Relaxed structures: Hg5SeTe4

Films of Hg5SeTe4 with (100) faces were cut to different thicknesses. Each has the bulk's composition, and bare surfaces. Indices refer to the conventional cell of the ordered crystal (I-4). On the cubic axes of the simpler crystal in which Se and Te aren't told apart, (100) is of the type {310}. The in-plane lattice was held at the bulk's, and all atoms relaxed.

Hg5SeTe4 (I-4), relaxed in r2SCAN+D3(BJ):
{"group": "I-4", "cell": {"a": 10.2, "c": 6.459}, "sites": [["Hg", "2b", 0, 0, 0.5], ["Hg", "8g", 0.0954, 0.3049, 0.0157], ["Se", "2c", 0, 0.5, 0.25], ["Te", "8g", 0.1, 0.7958, 0.7484]]}

The (100) surface of Hg5SeTe4 (I-4), 5.1 Å film, relaxed in r2SCAN:
10
Lattice="10.2624 0 0 0 6.4996 0 0 0 17.1407" pbc="T T F"
Te 6.418 1.242 6.332
Te 3.208 4.806 7.02
Hg 1.595 0.178 7.959
Hg 6.976 3.196 7.997
Hg 5.131 0.306 8.57
Se 0 1.973 8.57
Hg 3.286 3.196 9.144
Hg 8.668 0.178 9.181
Te 7.055 4.806 10.121
Te 3.844 1.242 10.808

The (100) surface of Hg5SeTe4 (I-4), 5.1 Å film, relaxed in PBEsol:
10
Lattice="10.1676 0 0 0 6.4375 0 0 0 17.1407" pbc="T T F"
Te 6.503 1.117 6.414
Te 3.13 4.816 7.089
Hg 6.935 3.134 8.019
Hg 1.651 0.275 8.233
Hg 5.084 0.137 8.57
Se 0 2.1 8.57
Hg 8.516 0.275 8.907
Hg 3.232 3.134 9.122
Te 7.038 4.816 10.051
Te 3.665 1.117 10.726

The (100) surface of Hg5SeTe4 (I-4), 10.2 Å film, relaxed in r2SCAN:
20
Lattice="10.2624 0 0 0 6.4996 0 0 0 22.2247" pbc="T T F"
Te 5.975 1.894 6.264
Te 3.079 4.809 7.229
Hg 8.193 2.096 7.636
Hg 5.445 6.284 7.935
Hg 1.459 0.237 8.021
Se 10.257 1.945 9.083
Te 7.452 4.879 9.292
Hg 2.488 3.831 9.787
Te 4.146 1.635 10.372
Hg 9.049 0.014 10.95
Hg 6.344 3.264 11.275
Te 0.986 4.884 11.852
Hg 2.644 0.581 12.438
Te 7.942 1.629 12.933
Se 5.137 5.195 13.141
Hg 3.672 3.487 14.204
Hg 9.949 3.034 14.29
Hg 7.2 5.345 14.589
Te 2.052 1.559 14.995
Te 9.419 5.144 15.961

The (100) surface of Hg5SeTe4 (I-4), 10.2 Å film, relaxed in PBEsol:
20
Lattice="10.1676 0 0 0 6.4375 0 0 0 22.2247" pbc="T T F"
Te 5.748 2.022 6.477
Te 3.151 4.688 7.254
Hg 8.017 2.216 7.774
Hg 1.444 0.143 7.98
Hg 5.334 6.307 8.125
Se 0.005 1.881 9.065
Te 7.366 4.849 9.348
Hg 2.425 3.666 9.725
Te 4.108 1.545 10.431
Hg 9.04 0.044 10.911
Hg 6.212 3.263 11.313
Te 0.976 4.763 11.794
Hg 2.659 0.447 12.5
Te 7.885 1.63 12.877
Se 5.079 5.099 13.159
Hg 9.917 3.088 14.099
Hg 3.639 3.362 14.245
Hg 7.234 5.434 14.45
Te 1.933 1.469 14.971
Te 9.504 5.241 15.748

The (100) surface of Hg5SeTe4 (I-4), 15.3 Å film, relaxed in r2SCAN:
30
Lattice="10.2624 0 0 0 6.4996 0 0 0 27.3087" pbc="T T F"
Te 5.922 1.805 6.156
Te 3.079 4.707 7.254
Hg 8.15 2.052 7.501
Hg 1.438 0.15 7.946
Hg 5.432 6.264 7.913
Se 10.233 1.913 8.919
Te 7.275 4.742 9.363
Hg 2.506 3.618 9.797
Te 4.25 1.55 10.422
Hg 8.983 6.462 10.708
Hg 5.934 3.557 11.565
Te 1.031 5.02 11.69
Hg 3.183 0.197 12.626
Te 8.066 1.802 12.605
Hg 0 3.169 13.654
Se 5.131 5.022 13.654
Hg 7.079 0.197 14.683
Te 2.196 1.802 14.704
Te 9.232 5.02 15.618
Hg 4.328 3.557 15.744
Hg 1.279 6.462 16.601
Te 6.013 1.55 16.887
Hg 7.757 3.618 17.512
Te 2.988 4.742 17.946
Se 0.03 1.913 18.39
Hg 8.824 0.15 19.363
Hg 4.831 6.264 19.395
Hg 2.113 2.052 19.807
Te 7.183 4.707 20.055
Te 4.34 1.805 21.153

The (100) surface of Hg5SeTe4 (I-4), 15.3 Å film, relaxed in PBEsol:
30
Lattice="10.1676 0 0 0 6.4375 0 0 0 27.3087" pbc="T T F"
Te 5.672 1.991 6.41
Te 3.159 4.61 7.298
Hg 7.934 2.276 7.712
Hg 1.412 0.079 7.897
Hg 5.265 6.364 8.173
Se 10.143 1.879 8.91
Te 7.201 4.778 9.426
Hg 2.417 3.482 9.737
Te 4.168 1.485 10.522
Hg 9.028 0.005 10.685
Hg 5.962 3.424 11.548
Te 1.036 4.907 11.675
Te 8.015 1.723 12.628
Hg 3.17 0.041 12.7
Hg 0 3.146 13.654
Se 5.084 4.844 13.654
Hg 6.997 0.041 14.609
Te 2.152 1.723 14.68
Te 9.131 4.907 15.634
Hg 4.205 3.424 15.76
Hg 1.139 0.005 16.624
Te 5.999 1.485 16.787
Hg 7.75 3.482 17.571
Te 2.967 4.778 17.882
Se 0.025 1.879 18.399
Hg 4.903 6.364 19.136
Hg 8.755 0.079 19.412
Hg 2.234 2.276 19.597
Te 7.009 4.61 20.01
Te 4.496 1.991 20.899

The (100) surface of Hg5SeTe4 (I-4), 20.3 Å film, relaxed in r2SCAN:
40
Lattice="10.2624 0 0 0 6.4996 0 0 0 32.3926" pbc="T T F"
Te 5.888 1.805 6.181
Te 3.068 4.681 7.23
Hg 8.147 2.017 7.476
Hg 1.409 0.105 7.945
Hg 5.384 6.253 7.931
Se 10.223 1.896 8.898
Te 7.299 4.74 9.316
Hg 2.561 3.568 9.777
Te 4.253 1.499 10.459
Hg 8.818 0.063 10.714
Hg 6.077 3.434 11.514
Te 1.001 5.042 11.556
Hg 3.082 0.178 12.649
Te 8.127 1.788 12.748
Se 5.107 4.976 13.527
Hg 0.172 3.271 13.568
Hg 7.052 6.435 14.681
Te 2.115 1.693 14.79
Hg 4.307 3.395 15.509
Te 9.239 4.908 15.644
Te 6.154 1.658 16.749
Hg 0.824 0.145 16.884
Te 3.016 4.943 17.603
Hg 8.342 3.185 17.712
Hg 4.959 0.022 18.825
Se 0.025 1.726 18.866
Te 7.267 5.038 19.645
Hg 2.049 3.428 19.743
Te 4.13 1.792 20.837
Hg 9.316 0.184 20.879
Hg 6.575 3.313 21.679
Te 0.878 4.749 21.934
Hg 2.57 0.318 22.616
Te 8.095 1.49 23.077
Se 5.171 5.146 23.494
Hg 3.722 3.355 24.448
Hg 10.01 3.003 24.462
Hg 7.247 5.267 24.917
Te 2.063 1.431 25.162
Te 9.505 5.055 26.212

The (100) surface of Hg5SeTe4 (I-4), 20.3 Å film, relaxed in PBEsol:
40
Lattice="10.1676 0 0 0 6.4375 0 0 0 32.3926" pbc="T T F"
Te 5.599 1.982 6.444
Te 3.106 4.602 7.293
Hg 7.881 2.248 7.712
Hg 1.346 0.058 7.906
Hg 5.185 6.357 8.216
Se 10.089 1.871 8.913
Te 7.175 4.778 9.404
Hg 2.394 3.455 9.725
Te 4.123 1.472 10.56
Hg 8.937 0.034 10.71
Hg 6 3.368 11.517
Te 0.992 4.915 11.625
Hg 3.073 0.042 12.739
Te 8 1.704 12.713
Hg 0.021 3.195 13.623
Se 5.066 4.858 13.572
Hg 6.992 6.348 14.667
Te 2.062 1.672 14.755
Hg 4.193 3.346 15.574
Te 9.147 4.849 15.679
Te 6.105 1.63 16.714
Hg 0.891 0.128 16.818
Te 3.022 4.891 17.638
Hg 8.259 3.129 17.726
Se 0.018 1.639 18.821
Hg 5.062 6.414 18.769
Hg 2.011 3.26 19.653
Te 7.251 4.923 19.679
Te 4.092 1.697 20.768
Hg 9.251 0.15 20.876
Hg 6.314 3.253 21.683
Te 0.961 4.691 21.832
Hg 2.689 0.237 22.667
Te 8.076 1.559 22.988
Se 5.163 5.09 23.48
Hg 10.066 3.139 24.176
Hg 3.738 3.277 24.487
Hg 7.37 5.466 24.68
Te 1.978 1.383 25.1
Te 9.652 5.201 25.948

The (100) surface of Hg5SeTe4 (I-4), 20.3 Å film, relaxed in r2SCAN+D3(BJ):
40
Lattice="10.2003 0 0 0 6.4591 0 0 0 32.3926" pbc="T T F"
Te 5.826 1.845 6.267
Te 3.05 4.639 7.266
Hg 8.083 2.048 7.567
Hg 1.391 0.096 8.003
Hg 5.32 6.247 8.011
Se 10.169 1.899 8.974
Te 7.267 4.729 9.344
Hg 2.558 3.526 9.801
Te 4.234 1.462 10.505
Hg 8.785 0.063 10.77
Hg 6.067 3.399 11.513
Te 1.003 5.002 11.579
Hg 3.051 0.17 12.698
Te 8.076 1.776 12.793
Se 5.076 4.932 13.519
Hg 0.189 3.235 13.577
Hg 6.989 6.377 14.698
Te 2.109 1.679 14.826
Hg 4.313 3.371 15.505
Te 9.182 4.865 15.634
Te 6.119 1.636 16.759
Hg 0.787 0.141 16.888
Te 2.991 4.908 17.567
Hg 8.311 3.148 17.695
Hg 4.911 0.006 18.816
Se 0.024 1.703 18.874
Te 7.225 5.005 19.6
Hg 2.049 3.4 19.695
Te 4.097 1.772 20.814
Hg 9.234 0.169 20.879
Hg 6.515 3.293 21.623
Te 0.866 4.692 21.887
Hg 2.542 0.296 22.591
Te 8.034 1.499 23.049
Se 5.131 5.129 23.419
Hg 9.98 3.018 24.382
Hg 3.709 3.326 24.39
Hg 7.217 5.278 24.825
Te 2.05 1.41 25.127
Te 9.474 5.075 26.125
